Relaxed structures: MgLiVO4

In MgLiVO4 at 5 GPa, every Mg atom was replaced by Zn or Cd. Each began in the structure of MgLiVO4, and the atoms and the lattice relaxed at 5 GPa within its symmetry.

MgLiVO4 (Cmcm), at 5 GPa, relaxed in r2SCAN (our DFT code):
{"group": "Cmcm", "cell": {"a": 5.542, "b": 8.46, "c": 6.118}, "sites": [["Li", "4c", 0, 0.3386, 0.75], ["Mg", "4a", 0, 0, 0], ["O", "8f", 0, 0.2409, 0.0263], ["O", "8g", 0.2453, 0.483, 0.25], ["V", "4c", 0, 0.3548, 0.25]]}

MgLiVO4 (Cmcm), at 5 GPa, relaxed in PBEsol+U (SIESTA):
{"group": "Cmcm", "cell": {"a": 5.533, "b": 8.522, "c": 6.176}, "sites": [["Li", "4c", 0, 0.3375, 0.75], ["Mg", "4a", 0, 0, 0], ["O", "8f", 0, 0.2404, 0.0259], ["O", "8g", 0.2462, 0.4838, 0.25], ["V", "4c", 0, 0.3541, 0.25]]}

ZnLiVO4 (Cmcm), at 5 GPa, relaxed in r2SCAN (our DFT code):
{"group": "Cmcm", "cell": {"a": 5.576, "b": 8.435, "c": 6.125}, "sites": [["Li", "4c", 0, 0.3375, 0.75], ["O", "8f", 0, 0.2402, 0.0256], ["O", "8g", 0.2432, 0.4836, 0.25], ["V", "4c", 0, 0.3543, 0.25], ["Zn", "4a", 0, 0, 0]]}

ZnLiVO4 (Cmcm), at 5 GPa, relaxed in PBEsol (our DFT code):
{"group": "Cmcm", "cell": {"a": 5.557, "b": 8.423, "c": 6.123}, "sites": [["Li", "4c", 0, 0.3374, 0.75], ["O", "8f", 0, 0.2399, 0.0256], ["O", "8g", 0.2442, 0.4837, 0.25], ["V", "4c", 0, 0.3543, 0.25], ["Zn", "4a", 0, 0, 0]]}

ZnLiVO4 (Cmcm), at 5 GPa, relaxed in PBEsol+U (SIESTA):
{"group": "Cmcm", "cell": {"a": 5.541, "b": 8.489, "c": 6.168}, "sites": [["Li", "4c", 0, 0.3362, 0.75], ["O", "8f", 0, 0.2395, 0.025], ["O", "8g", 0.2453, 0.4848, 0.25], ["V", "4c", 0, 0.3536, 0.25], ["Zn", "4a", 0, 0, 0]]}

CdLiVO4 (Cmcm), at 5 GPa, relaxed in r2SCAN (our DFT code):
{"group": "Cmcm", "cell": {"a": 5.885, "b": 8.765, "c": 6.354}, "sites": [["Cd", "4a", 0, 0, 0], ["Li", "4c", 0, 0.3409, 0.75], ["O", "8f", 0, 0.255, 0.0284], ["O", "8g", 0.2274, 0.4861, 0.25], ["V", "4c", 0, 0.3607, 0.25]]}

CdLiVO4 (Cmcm), at 5 GPa, relaxed in PBEsol (our DFT code):
{"group": "Cmcm", "cell": {"a": 5.858, "b": 8.734, "c": 6.35}, "sites": [["Cd", "4a", 0, 0, 0], ["Li", "4c", 0, 0.3403, 0.75], ["O", "8f", 0, 0.2544, 0.0283], ["O", "8g", 0.2287, 0.4864, 0.25], ["V", "4c", 0, 0.3606, 0.25]]}

CdLiVO4 (Cmcm), at 5 GPa, relaxed in PBEsol+U (SIESTA):
{"group": "Cmcm", "cell": {"a": 5.84, "b": 8.794, "c": 6.429}, "sites": [["Cd", "4a", 0, 0, 0], ["Li", "4c", 0, 0.3381, 0.75], ["O", "8f", 0, 0.2545, 0.0284], ["O", "8g", 0.2299, 0.4878, 0.25], ["V", "4c", 0, 0.36, 0.25]]}
